Relaxed structures: Cu2CdGeTe4

Biaxial strain was applied to Cu2CdGeTe4 in the (110) plane. Positive strain is tensile. The atoms and the rest of the lattice relaxed, so that the only stress is the imposed one.

Cu2CdGeTe4 (I-4), -0.75% biaxial strain in the (110) plane, relaxed in PBE:
{"group": "C2", "cell": {"a": 8.68, "b": 12.311, "c": 6.177, "beta": 134.57}, "sites": [["Cd", "2a", 0, 0.5012, 0], ["Cu", "2a", 0, 0.0006, 0], ["Cu", "2b", 0, 0.7501, 0.5], ["Ge", "2b", 0, 0.2506, 0.5], ["Te", "4c", 0.2267, 0.8707, 0.9893], ["Te", "4c", 0.2372, 0.128, 0.4636]]}

Cu2CdGeTe4 (I-4), +0.75% biaxial strain in the (110) plane, relaxed in PBE:
{"group": "C2", "cell": {"a": 8.694, "b": 12.497, "c": 6.186, "beta": 134.59}, "sites": [["Cd", "2a", 0, 0.499, 0], ["Cu", "2a", 0, 0.9994, 0], ["Cu", "2b", 0, 0.2498, 0.5], ["Ge", "2b", 0, 0.7495, 0.5], ["Te", "4c", 0.2267, 0.1294, 0.9893], ["Te", "4c", 0.2373, 0.8718, 0.4637]]}

Cu2CdGeTe4 (I-4), +1.5% biaxial strain in the (110) plane, relaxed in PBE:
{"group": "C2", "cell": {"a": 8.64, "b": 12.59, "c": 6.187, "beta": 134.16}, "sites": [["Cd", "2a", 0, 0.4979, 0], ["Cu", "2a", 0, 0.9988, 0], ["Cu", "2b", 0, 0.2497, 0.5], ["Ge", "2b", 0, 0.749, 0.5], ["Te", "4c", 0.2265, 0.13, 0.9887], ["Te", "4c", 0.2375, 0.8723, 0.4635]]}

Cu2CdGeTe4 (I-4), +1.5% biaxial strain in the (110) plane, other dimensions held, relaxed in PBE:
{"group": "C2", "cell": {"a": 8.745, "b": 12.59, "c": 6.23, "beta": 134.57}, "sites": [["Cd", "2a", 0, 0.499, 0], ["Cu", "2a", 0, 0.9993, 0], ["Cu", "2b", 0, 0.2499, 0.5], ["Ge", "2b", 0, 0.7495, 0.5], ["Te", "4c", 0.2269, 0.1294, 0.9897], ["Te", "4c", 0.2372, 0.8718, 0.4639]]}
